Relaxed structures: Co3Cu

In Co3Cu, a fraction x of the Cu atoms was replaced by Pd. Every composition used one cell of 16 atoms with 4 of these sites, and the atoms and the lattice relaxed.

Co3Cu (P-6m2), spin-polarized, relaxed in r2SCAN (VASP):
{"group": "P-6m2", "cell": {"a": 2.472, "c": 8.258}, "sites": [["Co", "1d", "1/3", "2/3", 0.5], ["Co", "2i", "2/3", "1/3", 0.2573], ["Cu", "1c", "1/3", "2/3", 0]]}

Co6CuPd (Pmm2), spin-polarized, relaxed in r2SCAN (VASP):
{"group": "Pmm2", "cell": {"a": 2.556, "b": 8.248, "c": 4.339}, "sites": [["Co", "1a", 0, 0, 0.6762], ["Co", "1c", 0.5, 0, 0.1647], ["Co", "2g", 0, 0.2353, 0.3346], ["Co", "2h", 0.5, 0.2402, 0.8248], ["Cu", "1b", 0, 0.5, 0.6695], ["Pd", "1d", 0.5, 0.5, 0.1709]]}

Co12CuPd3 (P-6m2), spin-polarized, relaxed in PBEsol (VASP):
{"group": "P-6m2", "cell": {"a": 5.068, "c": 8.153}, "sites": [["Co", "1d", "1/3", "2/3", 0.5], ["Co", "2g", 0, 0, 0.2654], ["Co", "3k", 0.3358, 0.1679, 0.5], ["Co", "6n", 0.0045, 0.5022, 0.264], ["Cu", "1c", "1/3", "2/3", 0], ["Pd", "3j", 0.3328, 0.1664, 0]]}

Co3Pd (P-6m2), spin-polarized, relaxed in r2SCAN (VASP):
{"group": "P-6m2", "cell": {"a": 2.593, "c": 8.222}, "sites": [["Co", "1c", "1/3", "2/3", 0], ["Co", "2i", "2/3", "1/3", 0.234], ["Pd", "1d", "1/3", "2/3", 0.5]]}
